Relaxed structures: Ba2RhAgN

In Ba2RhAgN, one Ag atom in 6 was replaced by Mn or Au. All runs used one cell of 30 atoms, in which the atoms and the lattice relaxed.

Ba2RhAgN (P4/mmm), relaxed in HSE12s:
{"group": "P4/mmm", "cell": {"a": 5.805, "c": 3.76}, "sites": [["Ag", "1c", 0.5, 0.5, 0], ["Ba", "2e", 0, 0.5, 0.5], ["N", "1b", 0, 0, 0.5], ["Rh", "1a", 0, 0, 0]]}

Mn substituting for Ag in Ba2RhAgN (P4/mmm), 1 in 6, spin-polarized, relaxed in r2SCAN:
{"group": "I4/mmm", "cell": {"a": 8.175, "c": 22.801}, "sites": [["Ag", "2a", 0, 0, 0], ["Ag", "4e", 0, 0, 0.1686], ["Ag", "4e", 0, 0, 0.3384], ["Ba", "8f", 0.25, 0.25, 0.25], ["Ba", "16m", 0.247, 0.247, 0.0842], ["Mn", "2b", 0, 0, 0.5], ["N", "4d", 0, 0.5, 0.25], ["N", "8g", 0, 0.5, 0.0835], ["Rh", "4c", 0, 0.5, 0], ["Rh", "8g", 0, 0.5, 0.1667]]}

Mn substituting for Ag in Ba2RhAgN (P4/mmm), 1 in 6, spin-polarized, relaxed in PBEsol:
{"group": "I4/mmm", "cell": {"a": 8.034, "c": 22.606}, "sites": [["Ag", "2a", 0, 0, 0], ["Ag", "4e", 0, 0, 0.1674], ["Ag", "4e", 0, 0, 0.3375], ["Ba", "8f", 0.25, 0.25, 0.25], ["Ba", "16m", 0.2479, 0.2479, 0.0838], ["Mn", "2b", 0, 0, 0.5], ["N", "4d", 0, 0.5, 0.25], ["N", "8g", 0, 0.5, 0.0834], ["Rh", "4c", 0, 0.5, 0], ["Rh", "8g", 0, 0.5, 0.1667]]}

Mn substituting for Ag in Ba2RhAgN (P4/mmm), 1 in 6, spin-polarized, relaxed in HSE06:
{"group": "I4/mmm", "cell": {"a": 8.213, "c": 22.661}, "sites": [["Ag", "2a", 0, 0, 0], ["Ag", "4e", 0, 0, 0.1694], ["Ag", "4e", 0, 0, 0.3383], ["Ba", "8f", 0.25, 0.25, 0.25], ["Ba", "16m", 0.2462, 0.2462, 0.0845], ["Mn", "2b", 0, 0, 0.5], ["N", "4d", 0, 0.5, 0.25], ["N", "8g", 0, 0.5, 0.0835], ["Rh", "4c", 0, 0.5, 0], ["Rh", "8g", 0, 0.5, 0.1666]]}

Mn substituting for Ag in Ba2RhAgN (P4/mmm), 1 in 6, spin-polarized, relaxed in HSE12s:
{"group": "I4/mmm", "cell": {"a": 8.232, "c": 22.563}, "sites": [["Ag", "2a", 0, 0, 0], ["Ag", "4e", 0, 0, 0.1697], ["Ag", "4e", 0, 0, 0.3382], ["Ba", "8f", 0.25, 0.25, 0.25], ["Ba", "16m", 0.246, 0.246, 0.0846], ["Mn", "2b", 0, 0, 0.5], ["N", "4d", 0, 0.5, 0.25], ["N", "8g", 0, 0.5, 0.0834], ["Rh", "4c", 0, 0.5, 0], ["Rh", "8g", 0, 0.5, 0.1666]]}

Au substituting for Ag in Ba2RhAgN (P4/mmm), 1 in 6, relaxed in r2SCAN:
{"group": "I4/mmm", "cell": {"a": 8.155, "c": 22.79}, "sites": [["Ag", "2a", 0, 0, 0], ["Ag", "4e", 0, 0, 0.1656], ["Ag", "4e", 0, 0, 0.3319], ["Au", "2b", 0, 0, 0.5], ["Ba", "8f", 0.25, 0.25, 0.25], ["Ba", "16m", 0.2478, 0.2478, 0.4173], ["N", "4d", 0, 0.5, 0.25], ["N", "8g", 0, 0.5, 0.0833], ["Rh", "4c", 0, 0.5, 0], ["Rh", "8g", 0, 0.5, 0.1667]]}

Au substituting for Ag in Ba2RhAgN (P4/mmm), 1 in 6, relaxed in PBEsol:
{"group": "I4/mmm", "cell": {"a": 8.023, "c": 22.607}, "sites": [["Ag", "2a", 0, 0, 0], ["Ag", "4e", 0, 0, 0.1656], ["Ag", "4e", 0, 0, 0.3321], ["Au", "2b", 0, 0, 0.5], ["Ba", "8f", 0.25, 0.25, 0.25], ["Ba", "16m", 0.2477, 0.2477, 0.4173], ["N", "4d", 0, 0.5, 0.25], ["N", "8g", 0, 0.5, 0.0833], ["Rh", "4c", 0, 0.5, 0], ["Rh", "8g", 0, 0.5, 0.1666]]}

Au substituting for Ag in Ba2RhAgN (P4/mmm), 1 in 6, relaxed in HSE06:
{"group": "I4/mmm", "cell": {"a": 8.187, "c": 22.641}, "sites": [["Ag", "2a", 0, 0, 0], ["Ag", "4e", 0, 0, 0.1655], ["Ag", "4e", 0, 0, 0.3319], ["Au", "2b", 0, 0, 0.5], ["Ba", "8f", 0.25, 0.25, 0.25], ["Ba", "16m", 0.2476, 0.2476, 0.4173], ["N", "4d", 0, 0.5, 0.25], ["N", "8g", 0, 0.5, 0.0833], ["Rh", "4c", 0, 0.5, 0], ["Rh", "8g", 0, 0.5, 0.1666]]}
